Relaxed structures: Hf2FeIn

In Hf2FeIn, every Fe atom was replaced by Co or Os. Each began in the structure of Hf2FeIn, and the atoms and the lattice relaxed within its symmetry.

Hf2FeIn (P4/mmm), relaxed in SG4 (VASP):
{"group": "P4/mmm", "cell": {"a": 3.028, "c": 7.877}, "sites": [["Fe", "1c", 0.5, 0.5, 0], ["Hf", "2g", 0, 0, 0.2027], ["In", "1d", 0.5, 0.5, 0.5]]}

Hf2FeIn (P4/mmm), relaxed in HSE06 (our DFT code):
{"group": "P4/mmm", "cell": {"a": 3.041, "c": 8.042}, "sites": [["Fe", "1c", 0.5, 0.5, 0], ["Hf", "2g", 0, 0, 0.201], ["In", "1d", 0.5, 0.5, 0.5]]}

Hf2FeIn (P4/mmm), relaxed in HSE12 (our DFT code):
{"group": "P4/mmm", "cell": {"a": 3.044, "c": 8.028}, "sites": [["Fe", "1c", 0.5, 0.5, 0], ["Hf", "2g", 0, 0, 0.2013], ["In", "1d", 0.5, 0.5, 0.5]]}

Hf2FeIn (P4/mmm), relaxed in LDA (SIESTA):
{"group": "P4/mmm", "cell": {"a": 2.992, "c": 7.796}, "sites": [["Fe", "1c", 0.5, 0.5, 0], ["Hf", "2g", 0, 0, 0.2023], ["In", "1d", 0.5, 0.5, 0.5]]}

Hf2CoIn (P4/mmm), spin-polarized, relaxed in PBEsol (our DFT code):
{"group": "P4/mmm", "cell": {"a": 3.015, "c": 7.945}, "sites": [["Co", "1c", 0.5, 0.5, 0], ["Hf", "2g", 0, 0, 0.2065], ["In", "1d", 0.5, 0.5, 0.5]]}

Hf2CoIn (P4/mmm), spin-polarized, relaxed in LDA (SIESTA) (doubtful):
{"group": "P4/mmm", "cell": {"a": 2.997, "c": 7.755}, "sites": [["Co", "1c", 0.5, 0.5, 0], ["Hf", "2g", 0, 0, 0.2042], ["In", "1d", 0.5, 0.5, 0.5]]}

Hf2OsIn (P4/mmm), relaxed in PBEsol (our DFT code):
{"group": "P4/mmm", "cell": {"a": 3.123, "c": 7.868}, "sites": [["Hf", "2g", 0, 0, 0.2114], ["In", "1d", 0.5, 0.5, 0.5], ["Os", "1c", 0.5, 0.5, 0]]}

Hf2OsIn (P4/mmm), relaxed in SG4 (VASP):
{"group": "P4/mmm", "cell": {"a": 3.122, "c": 7.873}, "sites": [["Hf", "2g", 0, 0, 0.2111], ["In", "1d", 0.5, 0.5, 0.5], ["Os", "1c", 0.5, 0.5, 0]]}

Hf2OsIn (P4/mmm), relaxed in HSE06 (our DFT code):
{"group": "P4/mmm", "cell": {"a": 3.129, "c": 8.077}, "sites": [["Hf", "2g", 0, 0, 0.2083], ["In", "1d", 0.5, 0.5, 0.5], ["Os", "1c", 0.5, 0.5, 0]]}

Hf2OsIn (P4/mmm), relaxed in HSE12 (our DFT code):
{"group": "P4/mmm", "cell": {"a": 3.123, "c": 8.101}, "sites": [["Hf", "2g", 0, 0, 0.2085], ["In", "1d", 0.5, 0.5, 0.5], ["Os", "1c", 0.5, 0.5, 0]]}

Hf2OsIn (P4/mmm), relaxed in LDA (SIESTA):
{"group": "P4/mmm", "cell": {"a": 3.096, "c": 7.774}, "sites": [["Hf", "2g", 0, 0, 0.2121], ["In", "1d", 0.5, 0.5, 0.5], ["Os", "1c", 0.5, 0.5, 0]]}

Hf2OsIn (P4/mmm), held on the lattice of Hf2FeIn, relaxed in r2SCAN (our DFT code):
{"group": "P4/mmm", "cell": {"a": 3.04, "c": 7.992}, "sites": [["Hf", "2g", 0, 0, 0.2128], ["In", "1d", 0.5, 0.5, 0.5], ["Os", "1c", 0.5, 0.5, 0]]}

Hf2OsIn (P4/mmm), held on the lattice of Hf2FeIn, relaxed in PBEsol (our DFT code):
{"group": "P4/mmm", "cell": {"a": 3.026, "c": 7.881}, "sites": [["Hf", "2g", 0, 0, 0.2141], ["In", "1d", 0.5, 0.5, 0.5], ["Os", "1c", 0.5, 0.5, 0]]}

Hf2OsIn (P4/mmm), held on the lattice of Hf2FeIn, relaxed in HSE06 (our DFT code):
{"group": "P4/mmm", "cell": {"a": 3.04, "c": 8.041}, "sites": [["Hf", "2g", 0, 0, 0.2114], ["In", "1d", 0.5, 0.5, 0.5], ["Os", "1c", 0.5, 0.5, 0]]}

Hf2OsIn (P4/mmm), held on the lattice of Hf2FeIn, relaxed in HSE12 (our DFT code):
{"group": "P4/mmm", "cell": {"a": 3.042, "c": 8.034}, "sites": [["Hf", "2g", 0, 0, 0.2114], ["In", "1d", 0.5, 0.5, 0.5], ["Os", "1c", 0.5, 0.5, 0]]}

Hf2OsIn (P4/mmm), held on the lattice of Hf2FeIn, relaxed in LDA (SIESTA):
{"group": "P4/mmm", "cell": {"a": 2.992, "c": 7.798}, "sites": [["Hf", "2g", 0, 0, 0.2149], ["In", "1d", 0.5, 0.5, 0.5], ["Os", "1c", 0.5, 0.5, 0]]}
